Relaxed structures: ZrMo2O8

In ZrMo2O8, every O atom was replaced by S or Se. Each began in the structure of ZrMo2O8, and the atoms and the lattice relaxed within its symmetry.

ZrMo2S8 (C2/m), unstable to distortion according to a learned potential, relaxed in rVV10:
{"group": "C2/m", "cell": {"a": 11.026, "b": 7.518, "c": 6.228, "beta": 94.15}, "sites": [["Mo", "4i", 0.1488, 0.5, 0.6606], ["S", "4i", 0.1038, 0.5, 0.3129], ["S", "4i", 0.1471, 0, 0.3401], ["S", "8j", 0.1304, 0.238, 0.8366], ["Zr", "2a", 0, 0, 0]]}

ZrMo2S8 (C2/m), unstable to distortion according to a learned potential, relaxed in HSE06+D3(BJ):
{"group": "C2/m", "cell": {"a": 10.656, "b": 7.377, "c": 5.984, "beta": 94.57}, "sites": [["Mo", "4i", 0.1444, 0.5, 0.6562], ["S", "4i", 0.1007, 0.5, 0.2999], ["S", "4i", 0.1484, 0, 0.3481], ["S", "8j", 0.1336, 0.2378, 0.8382], ["Zr", "2a", 0, 0, 0]]}

ZrMo2Se8 (C2/m), unstable to distortion according to a learned potential, relaxed in rVV10:
{"group": "C2/m", "cell": {"a": 11.142, "b": 7.797, "c": 6.778, "beta": 99.83}, "sites": [["Mo", "4i", 0.1094, 0.5, 0.6547], ["Se", "4i", 0.1066, 0.5, 0.2984], ["Se", "4i", 0.1531, 0, 0.3362], ["Se", "8j", 0.1419, 0.2415, 0.8625], ["Zr", "2a", 0, 0, 0]]}

ZrMo2Se8 (C2/m), unstable to distortion according to a learned potential, relaxed in HSE06+D3(BJ):
{"group": "C2/m", "cell": {"a": 10.703, "b": 7.59, "c": 6.518, "beta": 100.13}, "sites": [["Mo", "4i", 0.1115, 0.5, 0.6492], ["Se", "4i", 0.1042, 0.5, 0.2875], ["Se", "4i", 0.1497, 0, 0.3473], ["Se", "8j", 0.146, 0.2464, 0.8729], ["Zr", "2a", 0, 0, 0]]}
